Relaxed structures: BiGaO3

In BiGaO3, every Bi atom was replaced by Sc, Y, In or Sb. Each began in the structure of BiGaO3, and the atoms and the lattice relaxed within its symmetry.

BiGaO3 (Pcca), relaxed in r2SCAN+D3(BJ)-ATM:
{"group": "Pcca", "cell": {"a": 5.415, "b": 5.136, "c": 9.904}, "sites": [["Bi", "4d", 0.25, 0, 0.3879], ["Ga", "4e", 0.25, 0.5, 0.1418], ["O", "4c", 0, 0.3621, 0.75], ["O", "8f", 0.0963, 0.231, 0.0517]]}

ScGaO3 (Pcca), relaxed in PBEsol:
{"group": "Pcca", "cell": {"a": 5.118, "b": 4.929, "c": 9.131}, "sites": [["Ga", "4e", 0.25, 0.5, 0.1439], ["O", "4c", 0, 0.2847, 0.75], ["O", "8f", 0.0635, 0.2283, 0.0628], ["Sc", "4d", 0.25, 0, 0.3977]]}

ScGaO3 (Pcca), relaxed in r2SCAN+D3(BJ)-ATM:
{"group": "Pcca", "cell": {"a": 5.121, "b": 4.934, "c": 9.096}, "sites": [["Ga", "4e", 0.25, 0.5, 0.1442], ["O", "4c", 0, 0.2865, 0.75], ["O", "8f", 0.0641, 0.229, 0.0641], ["Sc", "4d", 0.25, 0, 0.3969]]}

YGaO3 (Pcca), relaxed in PBEsol:
{"group": "Pcca", "cell": {"a": 5.45, "b": 5.183, "c": 8.812}, "sites": [["Ga", "4e", 0.25, 0.5, 0.144], ["O", "4c", 0, 0.3103, 0.75], ["O", "8f", 0.0834, 0.2198, 0.0774], ["Y", "4d", 0.25, 0, 0.3768]]}

YGaO3 (Pcca), relaxed in r2SCAN+D3(BJ)-ATM:
{"group": "Pcca", "cell": {"a": 5.457, "b": 5.188, "c": 8.818}, "sites": [["Ga", "4e", 0.25, 0.5, 0.1445], ["O", "4c", 0, 0.3128, 0.75], ["O", "8f", 0.0845, 0.2208, 0.078], ["Y", "4d", 0.25, 0, 0.3765]]}

InGaO3 (Pcca), relaxed in r2SCAN:
{"group": "Pcca", "cell": {"a": 5.159, "b": 4.97, "c": 9.476}, "sites": [["Ga", "4e", 0.25, 0.5, 0.146], ["In", "4d", 0.25, 0, 0.3937], ["O", "4c", 0, 0.2883, 0.75], ["O", "8f", 0.0642, 0.2364, 0.0657]]}

InGaO3 (Pcca), relaxed in PBEsol:
{"group": "Pcca", "cell": {"a": 5.154, "b": 4.971, "c": 9.497}, "sites": [["Ga", "4e", 0.25, 0.5, 0.145], ["In", "4d", 0.25, 0, 0.3929], ["O", "4c", 0, 0.2871, 0.75], ["O", "8f", 0.063, 0.2371, 0.0638]]}

InGaO3 (Pcca), relaxed in r2SCAN+D3(BJ)-ATM:
{"group": "Pcca", "cell": {"a": 5.154, "b": 4.969, "c": 9.416}, "sites": [["Ga", "4e", 0.25, 0.5, 0.1456], ["In", "4d", 0.25, 0, 0.3929], ["O", "4c", 0, 0.288, 0.75], ["O", "8f", 0.0638, 0.2364, 0.0656]]}

SbGaO3 (Pcca), unstable to distortion according to a learned potential, relaxed in PBEsol:
{"group": "Pcca", "cell": {"a": 5.319, "b": 5.048, "c": 9.877}, "sites": [["Ga", "4e", 0.25, 0.5, 0.141], ["O", "4c", 0, 0.3631, 0.75], ["O", "8f", 0.0896, 0.228, 0.0445], ["Sb", "4d", 0.25, 0, 0.3944]]}

SbGaO3 (Pcca), unstable to distortion according to a learned potential, relaxed in r2SCAN+D3(BJ)-ATM:
{"group": "Pcca", "cell": {"a": 5.318, "b": 5.036, "c": 9.884}, "sites": [["Ga", "4e", 0.25, 0.5, 0.1411], ["O", "4c", 0, 0.372, 0.75], ["O", "8f", 0.0918, 0.2273, 0.0436], ["Sb", "4d", 0.25, 0, 0.3958]]}

InGaO3 (Pcca), held on the lattice of BiGaO3, relaxed in r2SCAN:
{"group": "Pcca", "cell": {"a": 5.432, "b": 5.14, "c": 9.97}, "sites": [["Ga", "4e", 0.25, 0.5, 0.1526], ["In", "4d", 0.25, 0, 0.4112], ["O", "4c", 0, 0.3074, 0.75], ["O", "8f", 0.0715, 0.2327, 0.0697]]}

InGaO3 (Pcca), held on the lattice of BiGaO3, relaxed in PBEsol:
{"group": "Pcca", "cell": {"a": 5.422, "b": 5.148, "c": 9.901}, "sites": [["Ga", "4e", 0.25, 0.5, 0.1516], ["In", "4d", 0.25, 0, 0.4093], ["O", "4c", 0, 0.3042, 0.75], ["O", "8f", 0.0705, 0.2332, 0.0685]]}

InGaO3 (Pcca), held on the lattice of BiGaO3, relaxed in r2SCAN+D3(BJ)-ATM:
{"group": "Pcca", "cell": {"a": 5.414, "b": 5.136, "c": 9.905}, "sites": [["Ga", "4e", 0.25, 0.5, 0.1521], ["In", "4d", 0.25, 0, 0.4095], ["O", "4c", 0, 0.3055, 0.75], ["O", "8f", 0.071, 0.2329, 0.0696]]}
